Relaxed structures: ZrIBr2

One point defect at a time was put into ZrIBr2: I vacancy; He interstitial. The perfect cell has 32 atoms. Its lattice was held, and the atoms relaxed.

A neutral I vacancy in ZrIBr2 (Cmcm), 32-atom cell, relaxed in r2SCAN+D3(BJ):
{"group": "Amm2", "cell": {"a": 11.82, "b": 12.626, "c": 14.496}, "sites": [["Br", "4c", 0.1628, 0, 0.3018], ["Br", "4c", 0.1644, 0, 0.803], ["Br", "4c", 0.3351, 0, 0.0631], ["Br", "4c", 0.3361, 0, 0.5431], ["Br", "8f", 0.16, 0.25, 0.9496], ["Br", "8f", 0.3452, 0.2362, 0.7017], ["I", "2a", 0, 0, 0.0468], ["I", "2a", 0, 0, 0.547], ["I", "2b", 0.5, 0, 0.2932], ["I", "4d", 0, 0.2499, 0.7108], ["I", "4e", 0.5, 0.2363, 0.9477], ["Zr", "4d", 0, 0.1188, 0.3777], ["Zr", "4d", 0, 0.1188, 0.8775], ["Zr", "4e", 0.5, 0.1303, 0.6052], ["Zr", "4e", 0.5, 0.1308, 0.1256]]}

A neutral I vacancy in ZrIBr2 (Cmcm), 32-atom cell, relaxed in rVV10:
{"group": "Amm2", "cell": {"a": 11.677, "b": 12.715, "c": 14.362}, "sites": [["Br", "4c", 0.1652, 0, 0.2995], ["Br", "4c", 0.1671, 0, 0.8007], ["Br", "4c", 0.3312, 0, 0.5436], ["Br", "4c", 0.3313, 0, 0.0595], ["Br", "8f", 0.1647, 0.2499, 0.9531], ["Br", "8f", 0.3413, 0.2372, 0.7047], ["I", "2a", 0, 0, 0.0479], ["I", "2a", 0, 0, 0.5481], ["I", "2b", 0.5, 0, 0.297], ["I", "4d", 0, 0.2499, 0.7046], ["I", "4e", 0.5, 0.2384, 0.9456], ["Zr", "4d", 0, 0.1245, 0.876], ["Zr", "4d", 0, 0.1245, 0.3762], ["Zr", "4e", 0.5, 0.129, 0.6078], ["Zr", "4e", 0.5, 0.1291, 0.1258]]}

A neutral He interstitial in ZrIBr2 (Cmcm), 32-atom cell, relaxed in r2SCAN+D3(BJ):
33
Lattice="0 7.2481 6.3132 0 -7.2481 6.3132 11.8203 0 0" pbc="T T T"
Br 1.831 -1.16 1.557
I 6.033 -1.198 1.56
Br 9.889 -1.07 1.583
He 3.818 0 3.157
Zr 11.804 0 3.157
Zr 5.936 3.625 3.158
Br 4.007 -2.577 4.725
Br 7.835 -2.55 4.746
I -0.001 -2.43 4.745
Br 9.889 1.07 4.73
Br 7.853 4.705 4.715
I 11.799 4.806 4.72
Br 1.831 1.16 4.756
I 6.033 1.198 4.754
Br 4.032 4.69 4.751
Zr 5.924 -3.624 6.313
Zr 11.793 0.008 6.318
Zr 5.957 3.624 6.313
Zr 11.793 7.241 6.308
I -0.001 -4.818 7.881
Br 4.007 -4.672 7.901
Br 7.835 -4.698 7.88
I 5.904 -1.187 7.89
Br 1.896 -1.059 7.884
Br 9.891 -1.074 7.895
I 11.799 2.442 7.906
Br 7.853 2.544 7.911
Br 4.032 2.558 7.876
Zr 11.804 0 9.47
Zr 5.936 3.623 9.468
Br 9.891 1.074 11.045
I 5.904 1.187 11.049
Br 1.896 1.059 11.056

A neutral He interstitial in ZrIBr2 (Cmcm), 32-atom cell, relaxed in rVV10:
33
Lattice="0 7.1808 6.3576 0 -7.1808 6.3576 11.6767 0 0" pbc="T T T"
Br 1.855 -1.19 1.559
I 5.957 -1.136 1.565
Br 9.737 -1.098 1.597
Zr 5.859 -3.59 3.178
He 3.761 0 3.179
Zr 11.671 0 3.179
Zr 5.859 3.59 3.18
Br 7.795 4.69 4.75
I 0.007 -2.459 4.779
Br 3.91 -2.524 4.765
Br 7.785 -2.494 4.777
I 5.957 1.136 4.793
Br 9.737 1.098 4.76
Br 1.855 1.19 4.799
Br 3.929 4.675 4.781
I 11.654 4.711 4.752
Zr 5.855 -3.59 6.358
Zr 11.655 0.006 6.364
Zr 5.875 3.59 6.358
Zr 11.655 7.175 6.352
I 0.007 -4.721 7.937
Br 7.785 -4.687 7.938
Br 1.922 -1.083 7.943
I 5.83 -1.126 7.948
Br 9.729 -1.099 7.948
Br 3.929 2.506 7.934
Br 3.91 -4.657 7.951
Br 7.795 2.491 7.965
I 11.654 2.47 7.963
Zr 11.662 0 9.536
Br 1.922 1.083 11.13
I 5.83 1.126 11.125
Br 9.729 1.099 11.125
